Relaxed structures: WO3

Biaxial strain was applied to WO3 in the (001) plane. Positive strain is tensile. The atoms and the rest of the lattice relaxed, so that the only stress is the imposed one.

WO3 (P4/nmm), -1.5% biaxial strain in the (001) plane, relaxed in PBEsol (VASP):
{"group": "P4/nmm", "origin": 2, "cell": {"a": 5.257, "c": 3.97}, "sites": [["O", "2c", 0.25, 0.25, 0.5168], ["O", "4d", 0, 0, 0], ["W", "2c", 0.25, 0.25, 0.0735]]}

WO3 (P4/nmm), -0.75% biaxial strain in the (001) plane, relaxed in PBEsol (VASP):
{"group": "P4/nmm", "origin": 2, "cell": {"a": 5.297, "c": 3.941}, "sites": [["O", "2c", 0.25, 0.25, 0.5143], ["O", "4d", 0, 0, 0], ["W", "2c", 0.25, 0.25, 0.0664]]}

WO3 (P4/nmm), +0.75% biaxial strain in the (001) plane, relaxed in PBEsol (VASP):
{"group": "P4/nmm", "origin": 2, "cell": {"a": 5.378, "c": 3.891}, "sites": [["O", "2c", 0.25, 0.25, 0.5094], ["O", "4d", 0, 0, 0], ["W", "2c", 0.25, 0.25, 0.0521]]}

WO3 (P4/nmm), +1.5% biaxial strain in the (001) plane, relaxed in PBEsol (VASP):
{"group": "P4/nmm", "origin": 2, "cell": {"a": 5.418, "c": 3.871}, "sites": [["O", "2c", 0.25, 0.25, 0.5072], ["O", "4d", 0, 0, 0], ["W", "2c", 0.25, 0.25, 0.0457]]}

WO3 (P4/nmm), +1.5% biaxial strain in the (001) plane, other dimensions held, relaxed in PBEsol (VASP):
{"group": "P4/nmm", "origin": 2, "cell": {"a": 5.418, "c": 3.914}, "sites": [["O", "2c", 0.25, 0.25, 0.5051], ["O", "4d", 0, 0, 0], ["W", "2c", 0.25, 0.25, 0.0503]]}
